Computed properties of Cs2KRbPt2C4 (Cm)

Cs2KRbPt2C4 was built from CsRbPtC2 (P3m1) by replacing 50% of the Rb by K in an ordered pattern.

Structure relaxed by HSE06 in our DFT code. Relaxed separately: r2SCAN (our DFT code), the hybrid HSE12+SOC (our DFT code) and the machine-learned potential PET-OMat-S.

Computing times, on virtual CPUs of a shared AMD EPYC server
Method | k-points | One run
HSE06 (our DFT code) | 5×5×5 | 65 s on 4 CPUs
r2SCAN (our DFT code) | 5×5×5 | 2.3 min on 1 CPU
LAK (VASP) | 5×5×5 | not given
HSE12+SOC (our DFT code) | 3×3×3 | 3 min on 4 CPUs
PET-OMat-S | n/a | under 1 s on 1 CPU
One run is the wall time to compute the 10-atom cell from scratch, at fixed geometry with those k-points, plus any analysis of its bands, orbitals and charges, which differs between methods. Semilocal runs correct the energies, forces and stresses of HSE12+SOC (our DFT code) for a coarse k-mesh, and a single run's time leaves them out.

The formation energy's elemental references include diamond-cubic C. HSE12 is a refit of the screened hybrid HSE06, with more exact exchange.

Band gap (eV): HSE06 gives 1.92, r2SCAN gives 1.32, HSE12+SOC gives 1.85
Formation energy (eV/atom): HSE06 gives −0.127, r2SCAN gives −0.205, PET-OMat-S gives −0.134
Volume per atom (Å³): HSE06 gives 27.70, r2SCAN gives 27.37, HSE12+SOC gives 27.59, PET-OMat-S gives 28.14
Bulk modulus (GPa): HSE12+SOC gives 37, PET-OMat-S gives 36
Shear modulus (GPa): HSE12+SOC gives 15, PET-OMat-S gives 16
Debye temperature from elasticity (K): HSE12+SOC gives 194, PET-OMat-S gives 195

In HSE06 the gap is direct in this ordered cell.

At 0 K, HSE06 finds no imaginary vibration at the zone centre.

The crystal is monoclinic (Cm). Its primitive cell in extended XYZ format, in Å:
10
Lattice="5.534 0 0 -2.767 4.793 5.2205 -2.767 -4.7942 5.2215" pbc="T T T"
C 0 -3.186 5.738
C -2.767 1.586 5.737
C 0 -3.147 6.997
C -2.767 1.546 6.995
K -2.767 -1.595 7.661
Rb 2.767 -1.599 2.372
Cs 0 0.011 0.042
Cs 0 -0.011 5.251
Pt 2.767 1.637 3.75
Pt 0 -3.237 3.751